Relaxed structures: PtSi4

Hydrostatic pressure was applied to PtSi4. The atoms and the lattice relaxed at each pressure.

PtSi4 (Ccce), relaxed in r2SCAN (VASP):
{"group": "Ccce", "origin": 2, "cell": {"a": 5.546, "b": 9.916, "c": 5.561}, "sites": [["Pt", "4a", 0, 0.25, 0.25], ["Si", "16i", 0.1609, 0.1123, 0.5952]]}

PtSi4 (Ccce), relaxed in PBEsol (Quantum ESPRESSO):
{"group": "Ccce", "origin": 2, "cell": {"a": 5.538, "b": 9.806, "c": 5.549}, "sites": [["Pt", "4a", 0, 0.25, 0.25], ["Si", "16i", 0.1585, 0.1127, 0.5937]]}

PtSi4 (Ccce), relaxed in LDA (VASP):
{"group": "Ccce", "origin": 2, "cell": {"a": 5.529, "b": 9.793, "c": 5.538}, "sites": [["Pt", "4a", 0, 0.25, 0.25], ["Si", "16i", 0.1588, 0.1128, 0.5941]]}

PtSi4 (Ccce), at 2.5 GPa, relaxed in r2SCAN (VASP):
{"group": "Ccce", "origin": 2, "cell": {"a": 5.508, "b": 9.876, "c": 5.529}, "sites": [["Pt", "4a", 0, 0.25, 0.25], ["Si", "16i", 0.1602, 0.1117, 0.5944]]}

PtSi4 (Ccce), at 2.5 GPa, relaxed in PBEsol (Quantum ESPRESSO):
{"group": "Ccce", "origin": 2, "cell": {"a": 5.503, "b": 9.765, "c": 5.518}, "sites": [["Pt", "4a", 0, 0.25, 0.25], ["Si", "16i", 0.1579, 0.1122, 0.5932]]}

PtSi4 (Ccce), at 2.5 GPa, relaxed in LDA (VASP):
{"group": "Ccce", "origin": 2, "cell": {"a": 5.495, "b": 9.754, "c": 5.506}, "sites": [["Pt", "4a", 0, 0.25, 0.25], ["Si", "16i", 0.1583, 0.1122, 0.5936]]}

PtSi4 (Ccce), at 5 GPa, relaxed in r2SCAN (VASP):
{"group": "Ccce", "origin": 2, "cell": {"a": 5.472, "b": 9.837, "c": 5.501}, "sites": [["Pt", "4a", 0, 0.25, 0.25], ["Si", "16i", 0.1595, 0.1112, 0.5935]]}

PtSi4 (Ccce), at 5 GPa, relaxed in PBEsol (Quantum ESPRESSO):
{"group": "Ccce", "origin": 2, "cell": {"a": 5.471, "b": 9.727, "c": 5.49}, "sites": [["Pt", "4a", 0, 0.25, 0.25], ["Si", "16i", 0.1574, 0.1118, 0.5927]]}

PtSi4 (Ccce), at 5 GPa, relaxed in LDA (VASP):
{"group": "Ccce", "origin": 2, "cell": {"a": 5.463, "b": 9.714, "c": 5.479}, "sites": [["Pt", "4a", 0, 0.25, 0.25], ["Si", "16i", 0.1577, 0.1118, 0.5931]]}

PtSi4 (Ccce), at 7.5 GPa, relaxed in r2SCAN (VASP):
{"group": "Ccce", "origin": 2, "cell": {"a": 5.438, "b": 9.804, "c": 5.474}, "sites": [["Pt", "4a", 0, 0.25, 0.25], ["Si", "16i", 0.1589, 0.1107, 0.5928]]}

PtSi4 (Ccce), at 7.5 GPa, relaxed in PBEsol (Quantum ESPRESSO):
{"group": "Ccce", "origin": 2, "cell": {"a": 5.44, "b": 9.692, "c": 5.463}, "sites": [["Pt", "4a", 0, 0.25, 0.25], ["Si", "16i", 0.1569, 0.1114, 0.5922]]}

PtSi4 (Ccce), at 7.5 GPa, relaxed in LDA (VASP):
{"group": "Ccce", "origin": 2, "cell": {"a": 5.433, "b": 9.678, "c": 5.453}, "sites": [["Pt", "4a", 0, 0.25, 0.25], ["Si", "16i", 0.1572, 0.1114, 0.5927]]}
